Mg4IrPtSi2 (P-6m2)

This crystal was built from Mg4IrPtAl2 (P-6m2) by replacing Al by Si.

Method
Structure relaxed by r2SCAN in our DFT code. Relaxed separately: PBEsol (our DFT code) and the machine-learned potential PET-OMat-S.

Computing times, on virtual CPUs of a shared AMD EPYC server
Method | k-points | One run
r2SCAN (our DFT code) | 10×10×4 | 64 s on 1 CPU
PBEsol (our DFT code) | 10×10×4 | 29 s on 1 CPU
r2SCAN+SOC (our DFT code) | 10×10×4 | 2.5 min on 1 CPU
SCAN+rVV10 (VASP) | 10×10×4 | not given
HSE06 (our DFT code) | 8×8×3 | 67 s on 4 CPUs
PET-OMat-S | n/a | under 1 s on 1 CPU
One run is the wall time to compute the 8-atom cell from scratch, at fixed geometry with those k-points, plus any analysis of its bands, orbitals and charges, which differs between methods.

The resistivity is only the part that phonons cause in a perfect, ordered crystal, by the Boltzmann equation with harmonic phonons and no thermal expansion. In tests, half of 74 compounds measured 1.1 to 2 times r2SCAN's value, or 1.2 to 2.1 times PBEsol's, in part from their defects. A quarter measured more, carbides often several times as much, and a few about a third less than was computed. Spin-orbit coupling is left out, and can matter with Ir or Pt: in tests with Ta, W, Re, Ir and Pt, leaving it out put the resistivity 4 to 36% low. The mean over directions is the inverse of the mean conductivity, and is near a polycrystal's value.

Structure
The crystal is hexagonal (P-6m2). Its primitive cell in POSCAR format:
Mg4IrPtSi2
1.0
4.223 0 0
-2.1115 3.6572 0
0 0 8.6595
Mg Si Ir Pt
4 2 1 1
Direct
0 0 0.3307
0 0 0.6693
0.3333 0.6667 0.1607
0.3333 0.6667 0.8393
0.6667 0.3333 0
0.6667 0.3333 0.5
0 0 0
0.3333 0.6667 0.5

Properties
Property | r2SCAN | PBEsol | PET-OMat-S
Formation energy (eV/atom) | −0.666 | −0.625 | −0.605
Volume per atom (Å³) | 16.72 | 16.60 | 17.05
Resistivity from phonons at 300 K (mean over directions), in μΩ cm | 8.37 | 8.36 | n/a
Bulk modulus (GPa) | n/a | 112 | 100

It has no band gap in r2SCAN. It has none in HSE06 either. Local-orbital PBEsol in the program CP2K has no result, as its relaxation didn't settle in 14 steps.

Stability
At 0 K, r2SCAN finds no imaginary vibration in a supercell of 256 atoms.